SiSnGe2O8 (Cmmm)

SiSnGe2O8 was modelled from HfSnGe2O8 (Cmmm; itself made from SnO2 by substitution) by replacing Hf by Si.

PBEsol: plane-wave DFT (VASP), gave the structure
HSE06: hybrid DFT (VASP), at the PBEsol geometry
SevenNet-0: machine-learned potential, relaxed for itself

Computing times, on virtual CPUs of a shared server
Method | k-points | One run
PBEsol (VASP) | 6×6×4 | 2.6 min on 1 CPU
HSE06 (VASP) | 3×3×2 | 4.4 min on 4 CPUs
SevenNet-0 | n/a | under 1 s on 1 CPU
One run is the wall time to compute the 12-atom cell from scratch, at fixed geometry with those k-points, plus any analysis of its bands, orbitals and charges, which differs between methods.

Property | Method and value
Band gap (eV) | PBEsol gives 1.76, HSE06 gives 3.73
Formation energy (eV/atom) | PBEsol gives −1.987, SevenNet-0 gives −1.850
Volume per atom (Å³) | PBEsol gives 9.67, SevenNet-0 gives 9.98
Mean static permittivity | PBEsol gives 14.7
Bulk modulus (GPa) | PBEsol gives 229, SevenNet-0 gives 202
Harmonic-mean electron mass (m_e) | PBEsol gives 0.253
Harmonic-mean hole mass (m_e) | PBEsol gives 1.38
Long-wavelength refractive index | PBEsol gives 2.06
Shear modulus (GPa) | PBEsol gives 130, SevenNet-0 gives 115
Debye temperature from elasticity (K) | PBEsol gives 723, SevenNet-0 gives 683
Highest TO phonon at Γ (cm⁻¹) | PBEsol gives 833, SevenNet-0 gives 809

In PBEsol the gap is direct; the valence edge is mainly O p; the conduction edge is mainly O s and Ge s.

At 0 K, PBEsol finds no imaginary vibration at the zone centre.

The crystal is orthorhombic, Cmmm (No. 65), with a = 6.235 Å, b = 6.347 Å, c = 5.866 Å. Its sites are O 4i (0, 0.181, 0), 8o (0.305, 0, 0.278), 4j (0, 0.203, 1/2); Ge 4k (0, 0, 0.261); Sn 2b (0, 1/2, 0); Si 2c (0, 1/2, 1/2). Si has 6 O at 1.78 to 1.88 Å; Sn has 6 O at 2.03 Å; Ge has 6 O at 1.90 to 1.91 Å.